Computed properties of Lu2AlGaO6 (Cm)

This crystal was derived from InGaO3 (Cm; itself made from Ga2O3 by substitution) by replacing 50% of the Ga by Al in an ordered pattern, then replacing In by Lu.

How was it computed?
Structure relaxed by PBEsol in our DFT code. Relaxed separately: the machine-learned potential MACE-MPA-0.

Computing times, on virtual CPUs of a shared Intel Xeon (Granite Rapids) server
Method | k-points | One run
PBEsol (our DFT code) | 9×9×4 | 2 min on 2 CPUs
MACE-MPA-0 | n/a | under 1 s on 1 CPU
One run is the wall time to compute the 10-atom cell from scratch, at fixed geometry with those k-points, plus any analysis of its bands, orbitals and charges, which differs between methods.

Where are the atoms?
The crystal is monoclinic, Cm (No. 8), with a = 12.322 Å, b = 3.124 Å, c = 6.556 Å, β = 107.4°. Its sites are O 2a (0.4835, 0, 0.235), 2a (0.5248, 0, 0.764), 2a (0.1653, 0, 0.522), 2a (0.8274, 0, 0.419), 2a (0.8058, 0, 0.896), 2a (0.1584, 0, 0.157); Al 2a (0.6495, 0, 0.318); Ga 2a (0.8975, 0, 0.195); Lu 2a (0.3504, 0, 0.662), 2a (0.1373, 0, 0.832). Lu has 6 O at 2.05 to 2.53 Å; Al has 6 O at 1.91 to 2.09 Å; Ga has 4 O at 1.86 to 1.94 Å.

What does the calculation predict?
Property | PBEsol | MACE-MPA-0
Band gap (eV) | 1.83 | n/a
Formation energy (eV/atom) | −2.875 | −3.057
Volume per atom (Å³) | 12.04 | 12.23
Harmonic-mean electron mass (m_e) | 0.355 | n/a

In PBEsol the gap is nearly direct; the valence edge is mainly O p. In VASP, PBEsol gives a band gap of 2.03 eV.

What is known of its stability?
At 0 K, MACE-MPA-0 finds it unstable, with imaginary vibration at the zone centre (down to 29i cm⁻¹).